Relaxed structures: InAl5As5Sb

One point defect at a time was put into InAl5As5Sb: As-on-Al antisite (site 5 of 5); Sb interstitial. The perfect cell has 24 atoms. Its lattice was held, and the atoms relaxed.

InAl5As5Sb (Pm), relaxed in r2SCAN (our DFT code):
{"group": "Pm", "cell": {"a": 5.812, "b": 4.12, "c": 12.384, "beta": 90.15}, "sites": [["Al", "1a", 0.9923, 0, 0.6825], ["Al", "1a", 0.9969, 0, 0.996], ["Al", "1b", 0.4953, 0.5, 0.158], ["Al", "1b", 0.4963, 0.5, 0.8364], ["Al", "1b", 0.5289, 0.5, 0.505], ["As", "1a", 0.2541, 0, 0.8382], ["As", "1a", 0.2595, 0, 0.151], ["As", "1b", 0.7195, 0.5, 0.327], ["As", "1b", 0.7535, 0.5, 0.9978], ["As", "1b", 0.7538, 0.5, 0.6762], ["In", "1a", 0.9946, 0, 0.3218], ["Sb", "1a", 0.2552, 0, 0.51]]}

InAl5As5Sb (Pm), relaxed in PBEsol (our DFT code):
{"group": "Pm", "cell": {"a": 5.798, "b": 4.115, "c": 12.366, "beta": 90.15}, "sites": [["Al", "1a", 0.9923, 0, 0.6826], ["Al", "1a", 0.9964, 0, 0.996], ["Al", "1b", 0.4952, 0.5, 0.158], ["Al", "1b", 0.4961, 0.5, 0.8364], ["Al", "1b", 0.5292, 0.5, 0.5051], ["As", "1a", 0.2546, 0, 0.8384], ["As", "1a", 0.2593, 0, 0.1512], ["As", "1b", 0.7202, 0.5, 0.327], ["As", "1b", 0.7535, 0.5, 0.9978], ["As", "1b", 0.7537, 0.5, 0.6763], ["In", "1a", 0.9948, 0, 0.3217], ["Sb", "1a", 0.2547, 0, 0.5097]]}

InAl5As5Sb (Pm), relaxed in optB88-vdW (CP2K):
{"group": "Pm", "cell": {"a": 5.873, "b": 4.164, "c": 12.518, "beta": 90.15}, "sites": [["Al", "1a", 0.993, 0, 0.6826], ["Al", "1a", 0.9974, 0, 0.9957], ["Al", "1b", 0.4954, 0.5, 0.1576], ["Al", "1b", 0.4968, 0.5, 0.8364], ["Al", "1b", 0.5272, 0.5, 0.5057], ["As", "1a", 0.2543, 0, 0.8382], ["As", "1a", 0.2602, 0, 0.1501], ["As", "1b", 0.7167, 0.5, 0.3273], ["As", "1b", 0.7541, 0.5, 0.9978], ["As", "1b", 0.7543, 0.5, 0.6763], ["In", "1a", 0.9946, 0, 0.3217], ["Sb", "1a", 0.2559, 0, 0.5107]]}

A neutral As-on-Al antisite (site 5 of 5) in InAl5As5Sb (Pm), 24-atom cell, relaxed in r2SCAN (our DFT code):
24
Lattice="-5.8123 4.12 0.0078 5.8123 4.12 -0.0078 0.0165 -4.12 -12.384" pbc="T T T"
Al -5.77 -0.001 -12.367
Al 0.042 0.001 -12.375
As 1.446 2.06 -12.353
As -1.378 -0.11 -10.385
As 4.434 0.11 -10.392
As -2.867 2.06 -10.351
Al 2.927 2.06 -10.363
Al 0.057 0.003 -8.416
As 1.436 2.06 -8.386
Al 0.057 4.117 -8.416
As -4.429 2.06 -8.214
Sb -1.49 0.006 -6.301
Al 2.745 2.06 -6.283
Sb -1.49 4.114 -6.301
Al -3.072 2.06 -6.167
As 1.63 2.06 -4.095
In 0.035 0.005 -3.987
As -4.193 2.06 -3.989
In 0.035 4.115 -3.987
Al 2.949 2.06 -2.028
Al -2.875 2.06 -1.93
As -1.515 4.122 -1.881
As 4.297 4.118 -1.889
As 1.389 2.06 -0.128

A neutral As-on-Al antisite (site 5 of 5) in InAl5As5Sb (Pm), 24-atom cell, relaxed in PBEsol (our DFT code):
24
Lattice="-5.7983 4.1152 0.0074 5.7983 4.1152 -0.0074 0.0156 -4.1152 -12.3659" pbc="T T T"
Al 0.043 0.001 -12.353
Al -5.755 -0.001 -12.346
As 1.439 2.058 -12.334
As -1.387 -0.1 -10.37
As 4.411 0.1 -10.378
As -2.863 2.058 -10.337
Al 2.917 2.058 -10.348
Al 0.056 0.003 -8.407
As 1.431 2.058 -8.374
Al 0.056 4.113 -8.407
As -4.408 2.058 -8.218
Sb -1.481 0.004 -6.289
Al 2.736 2.058 -6.275
Sb -1.481 4.111 -6.289
Al -3.063 2.058 -6.161
As 1.623 2.058 -4.088
In 0.035 0.005 -3.979
As -4.187 2.058 -3.985
In 0.035 4.11 -3.979
Al 2.944 2.058 -2.024
Al -2.868 2.058 -1.926
As -1.51 4.115 -1.88
As 4.289 4.115 -1.887
As 1.392 2.058 -0.116

A neutral As-on-Al antisite (site 5 of 5) in InAl5As5Sb (Pm), 24-atom cell, relaxed in optB88-vdW (CP2K):
24
Lattice="-5.8726 4.1641 0.008 5.8726 4.1641 -0.008 0.0169 -4.1641 -12.5179" pbc="T T T"
Al -5.832 -0.001 -12.501
Al 0.04 0.001 -12.509
As 1.459 2.082 -12.484
As -1.384 -0.116 -10.495
As 4.488 0.116 -10.503
As -2.897 2.082 -10.464
Al 2.959 2.082 -10.475
Al 0.057 0.002 -8.505
As 1.451 2.082 -8.478
Al 0.057 4.162 -8.505
As -4.477 2.082 -8.291
Sb -1.511 0.009 -6.378
Al 2.785 2.082 -6.362
Sb -1.511 4.155 -6.378
Al -3.097 2.082 -6.231
As 1.662 2.082 -4.15
In 0.032 0.007 -4.029
As -4.225 2.082 -4.03
In 0.032 4.158 -4.029
Al 2.975 2.082 -2.054
Al -2.907 2.082 -1.944
As -1.539 4.168 -1.89
As 4.334 4.161 -1.898
As 1.395 2.082 -0.142

A neutral Sb interstitial in InAl5As5Sb (Pm), 24-atom cell, relaxed in r2SCAN (our DFT code):
25
Lattice="-5.8123 4.12 0.0078 5.8123 4.12 -0.0078 0.0165 -4.12 -12.384" pbc="T T T"
As 1.483 -2.107 -12.304
Al 0.144 -0.026 -12.256
As 4.429 -0.162 -10.632
Al 3.155 1.933 -10.519
Al -2.761 1.921 -10.395
As -1.34 -0.104 -10.338
Al 0.205 3.832 -8.837
As 1.688 1.852 -8.603
Al 0.291 -0.179 -8.548
As -4.299 1.798 -8.487
Sb -1.039 2.896 -6.754
Sb -1.144 -0.497 -6.33
Al -3.261 1.212 -6.318
Al 1.628 2.738 -6.223
Sb 3.796 1.025 -5.504
As -3.897 2.182 -4.101
In 0.241 0.108 -4.001
As 1.447 2.382 -3.763
In 0.011 4.568 -3.613
Al -2.694 2.007 -1.98
As 4.448 4.057 -1.965
Al 2.952 2.107 -1.851
As -1.554 4.16 -1.617
Al -5.643 4.027 -0.075
As 1.578 6.101 -0.063

A neutral Sb interstitial in InAl5As5Sb (Pm), 24-atom cell, relaxed in PBEsol (our DFT code):
25
Lattice="-5.7983 4.1152 0.0074 5.7983 4.1152 -0.0074 0.0156 -4.1152 -12.3659" pbc="T T T"
As 1.49 -2.095 -12.281
Al 0.167 -0.009 -12.226
As 4.423 -0.15 -10.621
Al 3.174 1.954 -10.517
Al -2.753 1.937 -10.362
As -1.326 -0.075 -10.313
Al 0.208 3.839 -8.812
As 1.718 1.868 -8.586
Al 0.275 -0.133 -8.496
As -4.307 1.825 -8.464
Sb -1.047 2.793 -6.765
Sb -1.207 -0.574 -6.317
Al -3.294 1.201 -6.3
Al 1.604 2.748 -6.227
Sb 3.716 0.912 -5.464
As -3.882 2.226 -4.108
In 0.199 0.128 -4.032
As 1.475 2.37 -3.771
In 0.032 4.569 -3.635
Al -2.679 2.005 -1.985
As 4.445 4.052 -1.966
Al 2.967 2.091 -1.844
As -1.519 4.147 -1.617
Al -5.613 4.034 -0.078
As 1.591 6.111 -0.064

A neutral Sb interstitial in InAl5As5Sb (Pm), 24-atom cell, relaxed in optB88-vdW (CP2K):
25
Lattice="-5.8726 4.1641 0.008 5.8726 4.1641 -0.008 0.0169 -4.1641 -12.5179" pbc="T T T"
As 1.498 -2.136 -12.432
Al 0.152 -0.027 -12.386
As 4.468 -0.166 -10.763
Al 3.191 1.958 -10.626
Al -2.785 1.93 -10.507
As -1.338 -0.109 -10.449
Al 0.195 3.87 -8.957
As 1.718 1.883 -8.679
Al 0.316 -0.181 -8.645
As -4.337 1.806 -8.585
Sb -1.079 2.93 -6.861
Sb -1.137 -0.514 -6.418
Al -3.3 1.175 -6.389
Al 1.581 2.816 -6.269
Sb 3.798 1.026 -5.549
As -3.891 2.227 -4.156
In 0.238 0.117 -4.055
As 1.471 2.421 -3.784
In 0.013 4.661 -3.651
Al -2.716 2.018 -1.998
As 4.493 4.089 -1.98
Al 2.984 2.12 -1.853
As -1.566 4.197 -1.622
Al -5.703 4.065 -0.081
As 1.601 6.166 -0.06
